Relaxed structures: Hf2ZrNbN3

Films of Hf2ZrNbN3 with (11-20) faces were cut to different thicknesses. Each has the bulk's composition, and bare surfaces. Indices refer to the conventional cell of the ordered crystal (R3m). The in-plane lattice was held at the bulk's, and all atoms relaxed.

Hf2ZrNbN3 (R3m), relaxed in PBEsol:
{"group": "R3m", "cell": {"a": 3.172, "c": 31.026}, "sites": [["Hf", "3a", 0, 0, 0.3753], ["Hf", "3a", 0, 0, 0.6258], ["N", "3a", 0, 0, 0.0859], ["N", "3a", 0, 0, 0.4995], ["N", "3a", 0, 0, 0.9983], ["Nb", "3a", 0, 0, 0.7945], ["Zr", "3a", 0, 0, 0.2057]]}

Hf2ZrNbN3 (R3m), relaxed in r2SCAN+rVV10+SOC:
{"group": "R3m", "cell": {"a": 3.183, "c": 31.204}, "sites": [["Hf", "3a", 0, 0, 0.3742], ["Hf", "3a", 0, 0, 0.6247], ["N", "3a", 0, 0, 0.0019], ["N", "3a", 0, 0, 0.5009], ["N", "3a", 0, 0, 0.9141], ["Nb", "3a", 0, 0, 0.2055], ["Zr", "3a", 0, 0, 0.7937]]}

The (11-20) surface of Hf2ZrNbN3 (R3m), 4.8 Å film, relaxed in r2SCAN:
21
Lattice="10.588 0.0033 0 -0.964 5.444 0 0 0 16.1721" pbc="T T F"
Hf 9.212 0.838 6.485
Zr 5.683 4.097 6.454
N 5.254 0.156 6.55
N 10 2.676 6.63
N 2.25 3.091 6.589
Hf 0.643 4.375 6.608
Nb 3.746 1.615 6.769
N 2.582 0.343 8.086
Zr 6.513 1.21 8.086
Hf 1.011 1.892 8.086
N 4.864 2.785 8.086
Hf 8.628 3.439 8.086
Nb 3.274 4.357 8.086
N 9.421 5.419 8.086
Nb 3.746 1.615 9.403
N 10 2.676 9.542
N 5.254 0.156 9.622
N 2.25 3.091 9.583
Hf 0.643 4.375 9.564
Hf 9.212 0.838 9.687
Zr 5.683 4.097 9.718

The (11-20) surface of Hf2ZrNbN3 (R3m), 4.8 Å film, relaxed in PBEsol:
21
Lattice="10.5026 0 0 -0.9579 5.4096 0 0 0 16.1721" pbc="T T F"
Hf 9.136 0.817 6.513
Zr 5.644 4.056 6.481
N 5.213 0.141 6.557
N 9.914 2.658 6.624
N 2.229 3.076 6.58
Hf 0.615 4.378 6.628
Nb 3.713 1.612 6.763
N 2.588 0.37 8.086
Zr 6.446 1.191 8.086
Hf 0.997 1.884 8.086
N 4.819 2.764 8.086
Hf 8.554 3.41 8.086
Nb 3.23 4.313 8.086
N 9.405 5.359 8.086
Nb 3.713 1.612 9.409
N 9.914 2.658 9.548
Hf 0.615 4.378 9.544
N 5.213 0.141 9.615
N 2.229 3.076 9.592
Hf 9.136 0.817 9.659
Zr 5.644 4.056 9.692

The (11-20) surface of Hf2ZrNbN3 (R3m), 6.3 Å film, relaxed in r2SCAN:
28
Lattice="10.588 0.0033 0 -0.964 5.444 0 0 0 17.7582" pbc="T T F"
Zr 5.689 4.116 6.366
Hf 9.175 0.824 6.521
N 5.199 0.085 6.618
N 10.029 2.661 6.635
Hf 0.666 4.376 6.574
N 2.267 3.113 6.706
Nb 3.731 1.632 6.832
N 2.554 0.298 8.011
Zr 6.43 1.227 8.029
N 4.95 2.88 8
Hf 8.652 3.451 8.043
N 9.464 5.423 7.981
Hf 0.976 1.921 8.107
Nb 3.304 4.329 8.21
Nb 3.786 1.607 9.548
Hf 9.134 0.729 9.716
N 2.072 3.02 9.747
Zr 5.948 3.949 9.729
Hf 0.494 4.643 9.651
N 5.432 0.158 9.759
N 9.946 2.701 9.778
Nb 3.249 4.353 10.926
N 2.749 0.391 11.052
N 4.717 2.807 11.14
N 9.547 5.383 11.123
Hf 1.148 1.654 11.184
Hf 8.693 3.546 11.237
Zr 6.171 1.394 11.392

The (11-20) surface of Hf2ZrNbN3 (R3m), 6.3 Å film, relaxed in PBEsol:
28
Lattice="10.5026 0 0 -0.9579 5.4096 0 0 0 17.7582" pbc="T T F"
Zr 5.633 4.056 6.399
Hf 9.112 0.808 6.538
N 5.157 0.078 6.594
N 9.949 2.647 6.631
Hf 0.636 4.392 6.597
N 2.24 3.112 6.695
Nb 3.698 1.624 6.812
N 2.562 0.328 8.044
Zr 6.367 1.197 8.04
N 4.891 2.833 8.025
N 9.415 5.378 8.001
Hf 0.973 1.911 8.098
Hf 8.58 3.415 8.057
Nb 3.271 4.301 8.189
Nb 3.75 1.596 9.569
N 5.37 0.128 9.733
Hf 9.059 0.71 9.701
N 2.083 3.032 9.714
Zr 5.888 3.902 9.718
Hf 0.494 4.616 9.661
N 9.894 2.674 9.757
Nb 3.219 4.329 10.946
N 2.719 0.407 11.063
N 9.47 5.352 11.127
Hf 1.115 1.687 11.161
N 4.678 2.783 11.164
Hf 8.633 3.513 11.22
Zr 6.112 1.351 11.359

The (11-20) surface of Hf2ZrNbN3 (R3m), 7.9 Å film, relaxed in r2SCAN:
35
Lattice="10.588 0.0033 0 -0.964 5.444 0 0 0 19.3442" pbc="T T F"
Zr 5.609 4.071 6.374
N 5.163 0.119 6.476
Hf 9.206 0.888 6.487
N 10.043 2.714 6.634
Hf 0.66 4.459 6.626
N 2.248 3.121 6.662
Nb 3.707 1.6 6.76
N 9.527 5.422 7.917
Zr 6.475 1.158 7.981
N 2.636 0.402 8.128
Hf 0.983 1.969 8.093
N 4.846 2.692 8.06
Hf 8.637 3.453 8.086
Nb 3.34 4.321 8.086
N 5.352 0.124 9.672
Hf 9.187 0.706 9.672
Nb 3.794 1.525 9.672
N 9.995 2.703 9.672
N 2.176 3.084 9.672
Zr 5.793 3.885 9.672
Hf 0.499 4.673 9.672
N 2.636 0.402 11.217
Hf 0.983 1.969 11.251
N 4.846 2.692 11.284
Hf 8.637 3.453 11.258
Nb 3.34 4.321 11.258
Zr 6.475 1.158 11.363
N 9.527 5.422 11.428
Nb 3.707 1.6 12.584
N 10.043 2.714 12.71
N 2.248 3.121 12.683
Hf 0.66 4.459 12.718
N 5.163 0.119 12.868
Hf 9.206 0.888 12.857
Zr 5.609 4.071 12.97

The (11-20) surface of Hf2ZrNbN3 (R3m), 7.9 Å film, relaxed in PBEsol:
35
Lattice="10.5026 0 0 -0.9579 5.4096 0 0 0 19.3442" pbc="T T F"
Zr 5.57 4.017 6.397
N 5.13 0.093 6.496
Hf 9.129 0.856 6.526
N 9.958 2.691 6.638
Hf 0.642 4.453 6.639
N 2.223 3.106 6.66
Nb 3.673 1.596 6.772
Zr 6.4 1.145 7.996
N 9.468 5.378 7.965
Hf 0.976 1.953 8.096
N 4.817 2.705 8.063
Hf 8.568 3.42 8.094
Nb 3.289 4.294 8.11
N 2.623 0.409 8.15
N 5.322 0.111 9.672
Hf 9.105 0.698 9.672
Nb 3.774 1.545 9.672
N 9.919 2.685 9.672
N 2.15 3.077 9.672
Zr 5.757 3.857 9.672
Hf 0.493 4.649 9.672
N 2.623 0.409 11.194
Hf 0.976 1.953 11.248
Nb 3.289 4.294 11.234
Zr 6.4 1.145 11.348
N 4.817 2.705 11.282
Hf 8.568 3.42 11.25
N 9.468 5.378 11.379
Nb 3.673 1.596 12.572
N 9.958 2.691 12.706
N 2.223 3.106 12.684
Hf 0.642 4.453 12.705
N 5.13 0.093 12.848
Hf 9.129 0.856 12.818
Zr 5.57 4.017 12.947

The (11-20) surface of Hf2ZrNbN3 (R3m), 7.9 Å film, relaxed in r2SCAN+rVV10+SOC:
35
Lattice="10.5624 0.0042 0 -0.9611 5.428 0 0 0 19.3442" pbc="T T F"
Zr 5.604 4.051 6.375
N 5.153 0.111 6.483
Hf 9.185 0.881 6.493
N 10.018 2.707 6.642
Hf 0.653 4.453 6.628
N 2.238 3.114 6.664
Nb 3.694 1.595 6.756
N 9.507 5.408 7.929
Zr 6.46 1.155 7.986
N 2.631 0.404 8.133
Hf 0.98 1.965 8.098
N 4.837 2.688 8.059
Hf 8.614 3.443 8.089
Nb 3.329 4.306 8.091
N 5.338 0.123 9.672
Hf 9.163 0.706 9.672
Nb 3.788 1.531 9.672
N 9.971 2.699 9.672
N 2.168 3.079 9.672
Zr 5.786 3.874 9.672
Hf 0.498 4.664 9.672
N 2.631 0.404 11.211
Hf 0.98 1.965 11.246
N 4.837 2.688 11.285
Hf 8.614 3.443 11.255
Nb 3.329 4.306 11.254
Zr 6.46 1.155 11.359
N 9.507 5.408 11.415
Nb 3.694 1.595 12.588
N 10.018 2.707 12.703
N 2.238 3.114 12.68
Hf 0.653 4.453 12.716
N 5.153 0.111 12.861
Hf 9.185 0.881 12.851
Zr 5.604 4.051 12.969
